Monoclinic Be3Cd4SeTe6 from first principles

This crystal was modelled from Mg3Cd4SeTe6 (Cm; itself made from CdTe by substitution) by replacing Mg by Be.

Method
The geometry is from PBEsol (VASP, 450 eV cutoff) under symmetry constraints. Single-point runs followed with PBE (GPAW). Values from the machine-learned potential PET-MAD-S 1.6 follow a separate relaxation.

Computing times, on virtual CPUs of a shared server
Method | k-points | One run
PBEsol (VASP) | 6×6×2 | not given
PBE (GPAW) | 6×6×2 | 6.1 min on 4 CPUs
PET-MAD-S 1.6 | n/a | under 1 s on 1 CPU
One run is the wall time to compute the 14-atom cell from scratch, at fixed geometry with those k-points, plus any analysis of its bands, orbitals and charges, which differs between methods.

Spin-orbit coupling is left out of the properties listed below, though the crystal holds Te.

Structure
The crystal is monoclinic (Cm). Its primitive cell in POSCAR format:
Be3Cd4SeTe6
1.0
-6.1634 -4.077 0.0539
-7.3898 -0.0209 0.0539
1.3053 0.3947 -12.892
Be Se Cd Te
3 1 4 6
Direct
0.1457 0.1457 0.5616
0.5713 0.5713 0.2911
0.2706 0.2706 0.1369
0.1865 0.1865 0.9816
0.0094 0.0094 0.0272
0.7126 0.7126 0.8635
0.4352 0.4352 0.7062
0.8563 0.8563 0.4059
0.4481 0.4481 0.1421
0.9037 0.9037 0.834
0.6205 0.6205 0.657
0.3093 0.3093 0.528
0.0521 0.0521 0.3901
0.7286 0.7286 0.2248

Properties
Property | Method and value
Band gap (eV) | PBEsol gives 1.22, PBE gives 1.32
Formation energy (eV/atom) | PBEsol gives −0.356, PET-MAD-S 1.6 gives −0.535
Volume per atom (Å³) | PBEsol gives 27.60, PET-MAD-S 1.6 gives 28.31
Bulk modulus (GPa) | PET-MAD-S 1.6 gives 45
Harmonic-mean electron mass (m_e) | PBEsol gives 0.129
Harmonic-mean hole mass (m_e) | PBEsol gives 0.27

In PBEsol the gap is direct; the valence edge is mainly Te p; the conduction edge is mainly Cd s and Te s.

Stability
At 0 K, PET-MAD-S 1.6 finds no imaginary vibration in a supercell of 56 atoms.